Relaxed structures: SrMoO4

In SrMoO4, one Mo atom in 8 was replaced by Co or Zn. All runs used one cell of 48 atoms, in which the atoms and the lattice relaxed.

Co substituting for Mo in SrMoO4 (I41/a), 1 in 8, spin-polarized, relaxed in r2SCAN:
{"group": "I-4", "cell": {"a": 7.628, "c": 24.014}, "sites": [["Co", "2c", 0, 0.5, 0.25], ["Mo", "2a", 0, 0, 0], ["Mo", "2b", 0, 0, 0.5], ["Mo", "2d", 0, 0.5, 0.75], ["Mo", "8g", 0.2488, 0.2499, 0.8752], ["O", "8g", 0.0483, 0.6811, 0.2864], ["O", "8g", 0.0496, 0.1874, 0.0408], ["O", "8g", 0.05, 0.1871, 0.5408], ["O", "8g", 0.0508, 0.6867, 0.7909], ["O", "8g", 0.0615, 0.8053, 0.1638], ["O", "8g", 0.0619, 0.3025, 0.9158], ["O", "8g", 0.0622, 0.3001, 0.4153], ["O", "8g", 0.0651, 0.8015, 0.6666], ["Sr", "4e", 0, 0, 0.2486], ["Sr", "4f", 0, 0.5, 0.0001], ["Sr", "8g", 0.2491, 0.7492, 0.3746]]}

Co substituting for Mo in SrMoO4 (I41/a), 1 in 8, spin-polarized, relaxed in PBEsol (doubtful):
{"group": "I-4", "cell": {"a": 7.577, "c": 23.893}, "sites": [["Co", "2c", 0, 0.5, 0.25], ["Mo", "2a", 0, 0, 0], ["Mo", "2b", 0, 0, 0.5], ["Mo", "2d", 0, 0.5, 0.75], ["Mo", "8g", 0.249, 0.2494, 0.8749], ["O", "8g", 0.0396, 0.678, 0.2884], ["O", "8g", 0.0501, 0.1887, 0.041], ["O", "8g", 0.0504, 0.1883, 0.5411], ["O", "8g", 0.0525, 0.6879, 0.7911], ["O", "8g", 0.0594, 0.807, 0.1641], ["O", "8g", 0.0607, 0.3027, 0.9158], ["O", "8g", 0.0618, 0.3003, 0.4158], ["O", "8g", 0.0639, 0.8017, 0.6671], ["Sr", "4e", 0, 0, 0.2484], ["Sr", "4f", 0, 0.5, 0.5001], ["Sr", "8g", 0.2482, 0.7488, 0.3747]]}

Co substituting for Mo in SrMoO4 (I41/a), 1 in 8, spin-polarized, relaxed in r2SCAN+rVV10:
{"group": "I-4", "cell": {"a": 7.592, "c": 23.837}, "sites": [["Co", "2c", 0, 0.5, 0.25], ["Mo", "2a", 0, 0, 0], ["Mo", "2b", 0, 0, 0.5], ["Mo", "2d", 0, 0.5, 0.75], ["Mo", "8g", 0.2486, 0.25, 0.8752], ["O", "8g", 0.0474, 0.682, 0.2868], ["O", "8g", 0.0484, 0.1885, 0.0411], ["O", "8g", 0.0487, 0.1883, 0.5412], ["O", "8g", 0.0496, 0.6878, 0.7912], ["O", "8g", 0.0604, 0.3014, 0.9162], ["O", "8g", 0.0605, 0.8043, 0.1641], ["O", "8g", 0.0613, 0.299, 0.4156], ["O", "8g", 0.0639, 0.8004, 0.667], ["Sr", "4e", 0, 0, 0.2487], ["Sr", "4f", 0, 0.5, 0.0002], ["Sr", "8g", 0.2486, 0.7492, 0.3745]]}

Co substituting for Mo in SrMoO4 (I41/a), 1 in 8, spin-polarized, relaxed in HSE06:
{"group": "I-4", "cell": {"a": 7.64, "c": 24.179}, "sites": [["Co", "2c", 0, 0.5, 0.25], ["Mo", "2a", 0, 0, 0], ["Mo", "2b", 0, 0, 0.5], ["Mo", "2d", 0, 0.5, 0.75], ["Mo", "8g", 0.2493, 0.2498, 0.8752], ["O", "8g", 0.05, 0.6799, 0.2856], ["O", "8g", 0.0515, 0.1852, 0.0401], ["O", "8g", 0.052, 0.1849, 0.5402], ["O", "8g", 0.0527, 0.6844, 0.7903], ["O", "8g", 0.0635, 0.8067, 0.1632], ["O", "8g", 0.064, 0.3019, 0.4147], ["O", "8g", 0.0648, 0.3044, 0.9153], ["O", "8g", 0.0674, 0.8034, 0.666], ["Sr", "4e", 0, 0, 0.2485], ["Sr", "4f", 0, 0.5, 0.0001], ["Sr", "8g", 0.2491, 0.2502, 0.1252]]}

Zn substituting for Mo in SrMoO4 (I41/a), 1 in 8, spin-polarized, relaxed in r2SCAN:
{"group": "I-4", "cell": {"a": 7.669, "c": 24.099}, "sites": [["Mo", "2a", 0, 0, 0], ["Mo", "2b", 0, 0, 0.5], ["Mo", "2d", 0, 0.5, 0.75], ["Mo", "8g", 0.2452, 0.7494, 0.1234], ["O", "8g", 0.0466, 0.187, 0.5407], ["O", "8g", 0.0483, 0.1868, 0.0406], ["O", "8g", 0.0548, 0.6847, 0.7908], ["O", "8g", 0.0557, 0.7071, 0.291], ["O", "8g", 0.0581, 0.7983, 0.1633], ["O", "8g", 0.061, 0.3004, 0.417], ["O", "8g", 0.0626, 0.3004, 0.916], ["O", "8g", 0.0751, 0.803, 0.6665], ["Sr", "4e", 0, 0, 0.2474], ["Sr", "4f", 0, 0.5, 0.5002], ["Sr", "8g", 0.2448, 0.2488, 0.6242], ["Zn", "2c", 0, 0.5, 0.25]]}

Zn substituting for Mo in SrMoO4 (I41/a), 1 in 8, spin-polarized, relaxed in PBEsol:
{"group": "I-4", "cell": {"a": 7.618, "c": 23.86}, "sites": [["Mo", "2a", 0, 0, 0], ["Mo", "2b", 0, 0, 0.5], ["Mo", "2d", 0, 0.5, 0.75], ["Mo", "8g", 0.2449, 0.7491, 0.124], ["O", "8g", 0.0446, 0.7057, 0.2909], ["O", "8g", 0.047, 0.1881, 0.5413], ["O", "8g", 0.0489, 0.1882, 0.0411], ["O", "8g", 0.053, 0.686, 0.7915], ["O", "8g", 0.0553, 0.7997, 0.1634], ["O", "8g", 0.0606, 0.3001, 0.4174], ["O", "8g", 0.0617, 0.3003, 0.9158], ["O", "8g", 0.0725, 0.8028, 0.6674], ["Sr", "4e", 0, 0, 0.2474], ["Sr", "4f", 0, 0.5, 0.5006], ["Sr", "8g", 0.2461, 0.7536, 0.3748], ["Zn", "2c", 0, 0.5, 0.25]]}

Zn substituting for Mo in SrMoO4 (I41/a), 1 in 8, spin-polarized, relaxed in r2SCAN+rVV10:
{"group": "I-4", "cell": {"a": 7.629, "c": 23.932}, "sites": [["Mo", "2a", 0, 0, 0], ["Mo", "2b", 0, 0, 0.5], ["Mo", "2d", 0, 0.5, 0.75], ["Mo", "8g", 0.2452, 0.7493, 0.1233], ["O", "8g", 0.0451, 0.1882, 0.541], ["O", "8g", 0.0472, 0.188, 0.041], ["O", "8g", 0.0538, 0.7074, 0.2914], ["O", "8g", 0.054, 0.6858, 0.7911], ["O", "8g", 0.0571, 0.7971, 0.1635], ["O", "8g", 0.0598, 0.2991, 0.4174], ["O", "8g", 0.0614, 0.2994, 0.9163], ["O", "8g", 0.0739, 0.802, 0.6668], ["Sr", "4e", 0, 0, 0.2474], ["Sr", "4f", 0, 0.5, 0.5003], ["Sr", "8g", 0.2446, 0.2488, 0.6242], ["Zn", "2c", 0, 0.5, 0.25]]}

Zn substituting for Mo in SrMoO4 (I41/a), 1 in 8, spin-polarized, relaxed in HSE06:
{"group": "I-4", "cell": {"a": 7.696, "c": 24.254}, "sites": [["Mo", "2a", 0, 0, 0], ["Mo", "2b", 0, 0, 0.5], ["Mo", "2d", 0, 0.5, 0.75], ["Mo", "8g", 0.2452, 0.7495, 0.1232], ["O", "8g", 0.0486, 0.1845, 0.54], ["O", "8g", 0.0499, 0.1844, 0.04], ["O", "8g", 0.0559, 0.6823, 0.7902], ["O", "8g", 0.0607, 0.7994, 0.1627], ["O", "8g", 0.0623, 0.7088, 0.2906], ["O", "8g", 0.0632, 0.3023, 0.4163], ["O", "8g", 0.0651, 0.3019, 0.9157], ["O", "8g", 0.0776, 0.8039, 0.6655], ["Sr", "4e", 0, 0, 0.2473], ["Sr", "4f", 0, 0.5, 0.5], ["Sr", "8g", 0.2444, 0.2503, 0.6238], ["Zn", "2c", 0, 0.5, 0.25]]}

Zn substituting for Mo in SrMoO4 (I41/a), 1 in 8, spin-polarized, relaxed in HISS:
{"group": "I-4", "cell": {"a": 7.664, "c": 24.027}, "sites": [["Mo", "2a", 0, 0, 0], ["Mo", "2b", 0, 0, 0.5], ["Mo", "2d", 0, 0.5, 0.75], ["Mo", "8g", 0.2462, 0.7498, 0.123], ["O", "8g", 0.0464, 0.1847, 0.5402], ["O", "8g", 0.0475, 0.1845, 0.0402], ["O", "8g", 0.0539, 0.6826, 0.7903], ["O", "8g", 0.0621, 0.7977, 0.1628], ["O", "8g", 0.0628, 0.7085, 0.2908], ["O", "8g", 0.0629, 0.2999, 0.4165], ["O", "8g", 0.0647, 0.3003, 0.9163], ["O", "8g", 0.0763, 0.8015, 0.6654], ["Sr", "4e", 0, 0, 0.2473], ["Sr", "4f", 0, 0.5, 0.0002], ["Sr", "8g", 0.2447, 0.2514, 0.6235], ["Zn", "2c", 0, 0.5, 0.25]]}
